Trigonal In3AlBi4 from first principles

This crystal was derived from In3AlSb4 (R3m; itself made from InSb by substitution) by replacing Sb by Bi.

Method
r2SCAN: meta-GGA DFT (our DFT code), gave the structure
PBEsol: plane-wave DFT (our DFT code), relaxed for itself
PET-OMAD-S: machine-learned potential, relaxed for itself
rMS-RPBEl: meta-GGA DFT (VASP), relaxed for itself

Computing times, on virtual CPUs of a shared Intel Xeon server
Method | k-points | One run
r2SCAN (our DFT code) | 9×9×9 | 4.5 min on 2 CPUs
r2SCAN (VASP) | 9×9×9 | not given
PBEsol (our DFT code) | 9×9×9 | 3.6 min on 2 CPUs
rMS-RPBEl (VASP) | 9×9×9 | not given
r2SCAN+SOC (our DFT code) | 9×9×9 | 6.9 min on 6 CPUs
HSE06 (our DFT code) | 9×9×9 | 7.8 min on 16 CPUs
PET-OMAD-S | n/a | under 1 s on 1 CPU
One run is the wall time to compute the 8-atom cell from scratch, at fixed geometry with those k-points, plus any analysis of its bands, orbitals and charges, which differs between methods.

rMS-RPBEl is a regularised meta-GGA “made simple”, meant for molecules on metals. The density of states is a broadened average over interpolated bands, and can be 20% or more from the value at the Fermi level itself.

Structure
data_In3AlBi4
_symmetry_space_group_name_H-M 'R3m'
_symmetry_Int_Tables_number 160
_cell_length_a 4.71
_cell_length_b 4.71
_cell_length_c 46.155
_cell_angle_alpha 90
_cell_angle_beta 90
_cell_angle_gamma 120
loop_
_atom_site_label
_atom_site_fract_x
_atom_site_fract_y
_atom_site_fract_z
Al1 0 0 0.7498
In1 0 0 0.002
In2 0 0 0.4983
In3 0 0 0.2501
Bi1 0 0 0.0655
Bi2 0 0 0.8096
Bi3 0 0 0.5615
Bi4 0 0 0.3133

Stability
At 0 K, PET-OMAD-S finds no imaginary vibration in a supercell of 32 atoms.

Properties
Method | Formation energy (eV/atom) | Volume per atom (Å³) | Bulk modulus (GPa) | Density of states at E_F (states/eV per atom)
r2SCAN | −0.051 | 36.94 | n/a | 0.05
PBEsol | 0.077 | 36.41 | n/a | 0.08
PET-OMAD-S | 0.075 | 36.39 | 36 | n/a
rMS-RPBEl | 0.031 | 37.57 | n/a | 0.07

It has no band gap in r2SCAN, and the states at the Fermi level are mainly Bi p. It has none in HSE06 either.